Crystal record: TaNb3S8 (P-6m2)

TaNb3S8 was derived from TaW3S8 (P-6m2; itself made from WS2 by substitution) by replacing W by Nb.

How was it computed?
Structure relaxed by PBE+D3(BJ) in the program GPAW.

Computing times, on virtual CPUs of a shared server
Method | k-points | One run
PBE+D3(BJ) (GPAW) | 12×12×2 | 2.1 min on 8 CPUs
One run is the wall time to compute the 12-atom cell from scratch, at fixed geometry with those k-points, plus any analysis of its bands, orbitals and charges, which differs between methods.

The density of states is a broadened average over interpolated bands, and can be 20% or more from the value at the Fermi level itself. The orbitals' densities at the program's own Fermi level add up to more than the PBE+D3(BJ) density of states. Two such values in three are over 10% too low, and some by half. The formation energy's elemental references include the S8 molecule.

Where are the atoms?
The crystal is hexagonal (P-6m2). Its primitive cell in extended XYZ format, in Å:
12
Lattice="3.3016 0 0 -1.6508 2.8592 0 0 0 23.872" pbc="T T T"
S 0 1.906 22.309
S 1.651 0.953 16.353
S 0 1.906 1.563
S 1.651 0.953 19.479
S 0 1.906 10.367
S 1.651 0.953 4.393
S 0 1.906 13.505
S 1.651 0.953 7.519
Ta 1.651 0.953 11.936
Nb 0 1.906 17.917
Nb 1.651 0.953 0
Nb 0 1.906 5.955

What does the calculation predict?
Property | PBE+D3(BJ)
Formation energy (eV/atom) | −1.182
Volume per atom (Å³) | 18.78
Density of states within 0.4 eV of E_F (states/eV per atom) | 0.66

It has no band gap in PBE+D3(BJ), and the states at the Fermi level are mainly Nb d and S p. The tight-binding model GFN1-xTB disagrees on the volume per atom, giving 16.37 Å³.